Crystal record: Mg2Ag3VO6 (Fddd)

The starting structure is that of Na3Ca2TaO6 (Fddd), with Ta replaced by V, Ca replaced by Mg, and Na replaced by Ag.

VASP relaxed the atoms and the lattice in PBE+U, with PBE PAW potentials (O, Mg, V_pv, Ag), a 520 eV cutoff, Gaussian smearing of 0.05 eV, U = 3.25 eV on V d and 4×4×4 k-points along the computed cell's own vectors. r2SCAN was run once at that geometry, with no U, from the same starting spins. The spins are collinear and spin–orbit coupling is left out, so no moment has an orbital part. An atom's moment is the part within a sphere round it, so the atoms' moments needn't add up to the cell's.

Computing times, on virtual CPUs of a shared server
Method | k-points | Work | Runs | Total CPU time
PBE+U (VASP) | 4×4×4 | 1 cell of 24 atoms, relaxed | 3 | 84 min
r2SCAN (VASP) | 4×4×4 | 1 cell of 24 atoms, fixed geometry | 1 | 67 min
A total includes any relaxation, mostly from another method's geometry, and further runs for band edges, spin states, other properties or references, whose cells and meshes can differ.

A machine-learned potential finds that the relaxed structure, once disturbed, distorts and gains about 6 meV per atom or more. The PBE+U formation energy is against the pure elements, each relaxed by the same method but with no U on V. It includes the fitted corrections of Wang et al. (2021) that the Materials Project uses: −0.687 eV for each O and −1.700 eV for each V. In a test on known compounds, such values lay typically 0.05 eV per atom from measured enthalpies, and over 0.18 in one case of ten. It doesn't show whether the crystal is stable against other compounds.

Net spin moment of the 24-atom cell: PBE+U gives 0.00 μB, r2SCAN gives 0.02 μB
Formation energy: PBE+U gives −1.697 eV/atom
Volume: PBE+U gives 11.67 Å³ per atom

In PBE+U the state given has no atom with a moment of 0.1 μB or more, and a gap at the computed k-points. Its spins started with sizes of 3 μB on V. The crystal was first relaxed from a start with parallel spins, and one other pattern of signs was then tried at that geometry. That ended with much the same moments as the first. An order that wasn't tried may lie lower. The relaxation kept the symmetry of the atoms and their starting spins. Any distortions of under 0.02 Å were then averaged out.

The crystal is orthorhombic (Fddd). Its 24-atom cell in fractional coordinates:
a, b, c = 5.721, 5.721, 9.658 Å; α, β, γ = 101.39°, 78.61°, 70.55°
O 0.2824 0.2824 0
O 0.7176 0.7176 0
O 0.9676 0.9676 0.5
O 0.5324 0.5324 0.5
O 0.7419 0.2026 0.8489
O 0.6463 0.4093 0.1511
O 0.2026 0.7419 0.1511
O 0.4093 0.6463 0.8489
O 0.8407 0.6037 0.6511
O 0.6037 0.8407 0.3489
O 0.0474 0.5081 0.3489
O 0.5081 0.0474 0.6511
Mg 0.9224 0.5776 0.1551
Mg 0.5776 0.9224 0.8449
Mg 0.3276 0.6724 0.3449
Mg 0.6724 0.3276 0.6551
V 0.75 0.75 0.5
V 0.5 0.5 0
Ag 0 0 0
Ag 0.4041 0.0959 0.1918
Ag 0.1541 0.8459 0.6918
Ag 0.8459 0.1541 0.3082
Ag 0.25 0.25 0.5
Ag 0.0959 0.4041 0.8082

Spin moments in μB, in the same order of atoms:
PBE+U: 0.00 0.00 0.00 0.00 0.00 0.00 0.00 0.00 0.00 0.00 0.00 0.00 0.00 0.00 0.00 0.00 0.00 0.00 0.00 0.00 0.00 0.00 0.00 0.00
r2SCAN: 0.00 0.00 0.00 0.00 0.00 0.00 0.00 0.00 0.00 0.00 0.00 0.00 0.00 0.00 0.00 0.00 0.00 0.00 0.00 0.00 0.00 0.00 0.00 0.00